Relaxed structures: Ba4SbS2

One point defect at a time was put into Ba4SbS2: Sb-on-S antisite; Ba interstitial; H interstitial. The perfect cell has 28 atoms. Its lattice was held, and the atoms relaxed.

Ba4SbS2 (P21/m), relaxed in r2SCAN:
{"group": "P2_1/m", "cell": {"a": 4.73, "b": 15.311, "c": 7.855, "beta": 107.52}, "sites": [["Ba", "2a", 0, 0, 0], ["Ba", "2e", 0.446, 0.25, 0.8923], ["Ba", "4f", 0.2699, 0.6186, 0.5398], ["S", "4f", 0.3668, 0.0582, 0.7336], ["Sb", "2e", 0.1141, 0.25, 0.2284]]}

Ba4SbS2 (P21/m), relaxed in PBEsol:
{"group": "P2_1/m", "cell": {"a": 4.649, "b": 15.097, "c": 7.684, "beta": 107.61}, "sites": [["Ba", "2a", 0, 0, 0], ["Ba", "2e", 0.4451, 0.25, 0.8901], ["Ba", "4f", 0.2703, 0.6179, 0.5408], ["S", "4f", 0.3661, 0.0595, 0.7319], ["Sb", "2e", 0.1128, 0.25, 0.2254]]}

A neutral Sb-on-S antisite in Ba4SbS2 (P21/m), 28-atom cell, relaxed in r2SCAN:
28
Lattice="-2.365 7.4906 0 9.4599 0 0 -4.7299 0 -15.311" pbc="T T T"
S 0.004 5.403 -14.396
Sb -4.703 5.413 -14.26
Ba -2.282 3.169 -13.505
Ba 2.282 3.26 -13.485
Ba -0.032 6.73 -11.521
Sb 4.679 1.685 -11.288
Ba -4.72 6.862 -11.286
Sb 0.032 1.746 -11.2
Ba -2.4 3.549 -9.422
Ba 2.386 3.55 -9.392
S -0.01 5.577 -8.582
S 4.728 5.558 -8.476
Ba 4.706 0.092 -7.656
Ba 0.015 0.106 -7.648
S -2.37 2.071 -6.784
S 2.365 2.07 -6.75
Ba -0.007 4.112 -5.859
Ba 4.733 4.082 -5.807
Ba 2.36 0.807 -3.887
Ba 7.102 0.843 -3.915
Sb -2.376 5.793 -3.82
Sb 2.377 5.8 -3.847
Ba 0.01 3.936 -1.938
Ba 4.731 4.011 -1.838
S 2.411 1.931 -0.987
S 7.067 1.945 -0.953
Ba 2.421 7.344 -0.334
Ba -2.4 7.421 -0.208

A neutral Sb-on-S antisite in Ba4SbS2 (P21/m), 28-atom cell, relaxed in PBEsol:
28
Lattice="-2.3245 7.3244 0 9.2981 0 0 -4.6491 0 -15.097" pbc="T T T"
S 0.001 5.298 -14.19
Sb -4.626 5.285 -14.08
Ba -2.221 3.099 -13.319
Ba 2.219 3.189 -13.303
Ba -0.022 6.542 -11.351
Sb 4.601 1.653 -11.182
Ba -4.653 6.662 -11.12
Sb 0.031 1.673 -11.049
Ba -2.358 3.454 -9.294
Ba 2.346 3.451 -9.259
S -0.008 5.43 -8.466
S 4.646 5.407 -8.349
Ba 0.012 0.077 -7.542
Ba 4.629 0.063 -7.539
S -2.326 2.018 -6.672
S 2.322 2.013 -6.631
Ba -0.005 4.012 -5.796
Ba 4.652 3.969 -5.735
Ba 6.987 0.832 -3.853
Ba 2.314 0.789 -3.82
Sb -2.337 5.686 -3.792
Sb 2.34 5.702 -3.816
Ba 0.013 3.867 -1.925
Ba 4.649 3.964 -1.803
S 2.372 1.92 -0.992
S 6.944 1.946 -0.973
Ba 2.388 7.219 -0.285
Ba 6.931 7.32 -0.124

A neutral Ba interstitial in Ba4SbS2 (P21/m), 28-atom cell, relaxed in r2SCAN:
29
Lattice="-2.365 7.4906 0 9.4599 0 0 -4.7299 0 -15.311" pbc="T T T"
S -4.903 5.47 -14.399
S 0.125 5.497 -14.407
Ba -2.405 7.103 -13.792
Ba 2.309 3.357 -13.593
Ba -2.303 3.33 -13.534
Sb 4.727 1.749 -11.58
Ba -4.869 6.604 -11.382
Ba 0.124 6.628 -11.405
Sb 0.009 1.75 -11.248
Ba -2.401 3.587 -9.612
Ba 2.425 3.495 -9.515
S 0.03 5.543 -8.583
S 4.72 5.525 -8.531
Ba 0 0.087 -7.85
Ba 4.73 0.006 -7.631
S 2.334 2.04 -6.897
S -2.355 2.058 -6.949
Ba -0.061 4.088 -5.964
Ba 4.766 3.996 -5.867
Sb 2.356 5.832 -4.232
Ba 2.24 0.955 -4.075
Ba 7.234 0.979 -4.098
Sb -2.363 5.833 -3.898
Ba 0.056 4.225 -1.886
Ba 4.666 4.251 -1.945
Ba 4.772 0.479 -1.689
S 2.242 2.083 -1.071
S 7.268 2.11 -1.08
Ba 0 0.045 -0.086

A neutral Ba interstitial in Ba4SbS2 (P21/m), 28-atom cell, relaxed in PBEsol:
29
Lattice="-2.3245 7.3244 0 9.2981 0 0 -4.6491 0 -15.097" pbc="T T T"
S -0.191 5.591 -14.346
S -4.861 5.308 -14.178
Ba -0.43 0.088 -13.692
Ba 2.174 3.349 -13.419
Ba -2.394 3.43 -13.398
Sb 4.59 1.757 -11.474
Ba 0.032 6.541 -11.339
Ba -4.869 6.456 -11.214
Sb -0.039 1.745 -10.989
Ba -2.404 3.519 -9.443
Ba 2.366 3.439 -9.346
S 0 5.421 -8.523
S 4.632 5.414 -8.413
Ba 0.02 0.082 -7.702
Ba 4.629 0.007 -7.562
S -2.307 1.999 -6.851
S 2.325 1.992 -6.74
Ba -0.042 3.974 -5.918
Ba 4.729 3.895 -5.821
Sb 2.363 5.668 -4.274
Ba 7.194 0.957 -4.049
Ba 2.293 0.873 -3.924
Sb -2.265 5.657 -3.79
Ba 4.719 3.984 -1.865
Ba 0.15 4.065 -1.844
Ba 5.079 0.001 -1.572
S 7.186 2.106 -1.085
S 2.516 1.823 -0.918
Ba 0 0.045 -0.083

A neutral H interstitial in Ba4SbS2 (P21/m), 28-atom cell, relaxed in r2SCAN:
29
Lattice="-2.365 7.4906 0 9.4599 0 0 -4.7299 0 -15.311" pbc="T T T"
Ba -2.364 7.451 -15.196
S -4.737 5.458 -14.373
S 0.003 5.468 -14.366
Ba -2.361 3.409 -13.443
Ba 2.359 3.413 -13.437
Sb -0.001 1.684 -11.439
Sb 4.729 1.684 -11.416
Ba -4.73 6.637 -11.432
Ba -0.001 6.638 -11.445
Ba -2.37 3.427 -9.431
Ba 2.369 3.422 -9.425
S -0.006 5.471 -8.496
S 4.732 5.48 -8.503
Ba 2.366 7.472 -7.696
Ba -2.368 7.457 -7.569
S -2.356 1.964 -6.731
S 2.357 1.964 -6.732
Ba -0.009 4.028 -5.795
Ba 4.744 3.987 -5.743
Ba 2.479 0.819 -3.783
Ba 6.977 0.786 -3.783
H 4.74 2.21 -3.783
Sb 2.347 5.695 -3.769
Sb -2.347 5.823 -3.772
Ba -0.01 4.014 -1.762
Ba 4.745 3.974 -1.813
S 2.357 1.951 -0.826
S 7.103 1.951 -0.828
Ba 7.092 7.438 -0.012

A neutral H interstitial in Ba4SbS2 (P21/m), 28-atom cell, relaxed in PBEsol:
29
Lattice="-2.3245 7.3244 0 9.2981 0 0 -4.6491 0 -15.097" pbc="T T T"
Ba -2.324 7.282 -15.026
S -4.651 5.326 -14.151
S -0.002 5.336 -14.138
Ba -2.317 3.329 -13.267
Ba 2.314 3.329 -13.262
Sb -0.001 1.629 -11.269
Sb 4.648 1.629 -11.264
Ba -4.649 6.486 -11.275
Ba 0 6.486 -11.282
Ba -2.334 3.344 -9.288
Ba 2.332 3.344 -9.282
S -0.002 5.341 -8.399
S 4.647 5.35 -8.412
Ba -2.327 7.291 -7.475
Ba 2.325 7.304 -7.547
S -2.309 1.931 -6.626
S 2.31 1.932 -6.63
Ba -0.009 3.943 -5.726
Ba 4.663 3.908 -5.668
Ba 2.426 0.822 -3.73
Ba 6.868 0.787 -3.73
H 4.659 2.155 -3.731
Sb 2.304 5.581 -3.716
Sb -2.305 5.697 -3.719
Ba 4.664 3.894 -1.783
Ba -0.01 3.927 -1.726
S 2.311 1.917 -0.823
S 6.988 1.915 -0.828
Ba 6.971 7.27 0
